Hf3ZrTi2N6 (P4/mmm)

The starting structure is that of HfTiN2 (P4/mmm), with 1/3 of the Ti replaced by Zr in one ordered arrangement.

Method
The geometry is from r2SCAN (our DFT code, 500 eV cutoff) under symmetry constraints. Single-point runs followed with the hybrid HISS+SOC (our DFT code). Values from the hybrid HSE06 (our DFT code) and the machine-learned potential PET-OMat-S follow a separate relaxation.

Computing times, on virtual CPUs of a shared Intel Xeon server
Method | k-points | One run
r2SCAN (our DFT code) | 10×10×3 | 1.7 min on 1 CPU
r2SCAN (VASP) | 10×10×3 | not given
v2-sregTM (VASP) | 10×10×3 | not given
r2SCAN+SOC (our DFT code) | 10×10×3 | 2.6 min on 2 CPUs
HISS+SOC (our DFT code) | 10×10×3 | 5.7 min on 16 CPUs
HSE06 (our DFT code) | 10×10×3 | 43 s on 8 CPUs
PET-OMat-S | n/a | under 1 s on 1 CPU
PBEsol+DMFT (w2dynamics) | 12×12×4 | not given
One run is the wall time to compute the 12-atom cell from scratch, at fixed geometry with those k-points, plus any analysis of its bands, orbitals and charges, which differs between methods. DMFT's k-points and times are for primitive cells, which can have fewer atoms, and one run covers its bands and all the iterations of its loop.

HSE06 tends to make a metal's bands too wide and its moments too large, so a GGA is often nearer to measurement. HISS+SOC tends to make a metal's bands too wide and its moments too large, so a GGA is often nearer to measurement. HISS is a doubly range-separated hybrid on PBE, with exact exchange only at middle range. The density of states is a broadened average over interpolated bands, and can be 20% or more from the value at the Fermi level itself.

Structure
The crystal is tetragonal (P4/mmm). Its primitive cell in extended XYZ format, in Å:
12
Lattice="3.1526 0 0 0 3.1526 0 0 0 13.3749" pbc="T T T"
N 0 0 0
N 1.576 1.576 11.059
N 0 0 4.497
N 1.576 1.576 2.316
N 0 0 8.878
N 1.576 1.576 6.687
Ti 1.576 1.576 4.495
Ti 1.576 1.576 8.88
Zr 1.576 1.576 0
Hf 0 0 11.042
Hf 0 0 2.333
Hf 0 0 6.687

Stability
At 0 K, PET-OMat-S finds no imaginary vibration in a supercell of 48 atoms.

Properties
Property | Method and value
Formation energy (eV/atom) | r2SCAN gives −1.889, HSE06 gives −1.763, PET-OMat-S gives −1.780
Volume per atom (Å³) | r2SCAN gives 11.08, HSE06 gives 10.98, PET-OMat-S gives 11.17
Bulk modulus (GPa) | PET-OMat-S gives 253
Density of states within 0.4 eV of E_F (states/eV per atom) | r2SCAN gives 0.37, HSE06 gives 0.31, HISS+SOC gives 0.31

It has no band gap in r2SCAN, and the states at the Fermi level are mainly Ti d and Hf d. It has none in HISS+SOC or HSE06 either. Dynamical mean-field theory (PBEsol+DMFT in w2dynamics; U = 4.6 eV and J = 0.57 eV on Ti d; a static U of 6 eV on N p) describes the paramagnet at 600 K. Such results depend on U and J, and some true Mott insulators stay metals. The paramagnet is a Fermi liquid. It has a mass enhancement of 1.1 and no large unscreened d moment.